Relaxed structures: CuGaPCl

Films of CuGaPCl with (11-20) faces were cut to different thicknesses. Each has the bulk's composition, and bare surfaces. Indices refer to the conventional cell of the ordered crystal (R3m). The in-plane lattice was held at the bulk's, and all atoms relaxed.

CuGaPCl (R3m), relaxed in PBE (VASP):
{"group": "R3m", "cell": {"a": 3.875, "c": 19.381}, "sites": [["Cl", "3a", 0, 0, 0.122], ["Cu", "3a", 0, 0, 0.5114], ["Ga", "3a", 0, 0, 0.9916], ["P", "3a", 0, 0, 0.625]]}

The (11-20) surface of CuGaPCl (R3m), 3.9 Å film, relaxed in PBE (VASP):
8
Lattice="6.8368 0.0013 0 -2.1976 6.3418 0 0 0 14.9354" pbc="T T F"
P -0.979 5.579 6.169
Cl 3.767 2.399 6.409
Ga -1.119 3.57 7.244
Cu 0.834 5.893 7.343
Cu 1.933 2.723 7.592
Ga -0.02 0.399 7.692
Cl 2.668 5.57 8.526
P 0.12 2.408 8.767

The (11-20) surface of CuGaPCl (R3m), 5.8 Å film, relaxed in PBE (VASP):
12
Lattice="6.8368 0.0013 0 -2.1976 6.3418 0 0 0 16.8708" pbc="T T F"
P -1.283 5.708 6.196
Cl 3.755 2.323 6.548
Ga -1.086 3.546 6.889
Cu 0.695 6.048 7.096
P 0.251 2.372 8.435
Cu 2.403 2.88 8.435
Cl 2.453 5.507 8.435
Ga -1.76 6.316 8.435
Cu 0.695 6.048 9.775
Ga -1.086 3.546 9.982
Cl 3.755 2.323 10.323
P -1.283 5.708 10.675

The (11-20) surface of CuGaPCl (R3m), 7.7 Å film, relaxed in PBE (VASP):
16
Lattice="6.8368 0.0013 0 -2.1976 6.3418 0 0 0 18.8063" pbc="T T F"
P -1.127 5.637 6.14
Cl 3.606 2.399 6.479
Ga 5.572 3.527 6.98
Cu 0.805 5.694 7.171
Cu 2.065 3.301 7.956
Ga 0.418 0.05 8.254
P 0.122 2.392 8.453
Cl 2.58 5.542 8.495
Cl 3.678 2.371 10.311
P -0.977 5.563 10.353
Ga -0.681 3.221 10.552
Cu 3.163 0.131 10.85
Cu 1.904 2.523 11.635
Ga 6.671 0.357 11.826
Cl 2.507 5.57 12.327
P -0.029 2.466 12.667
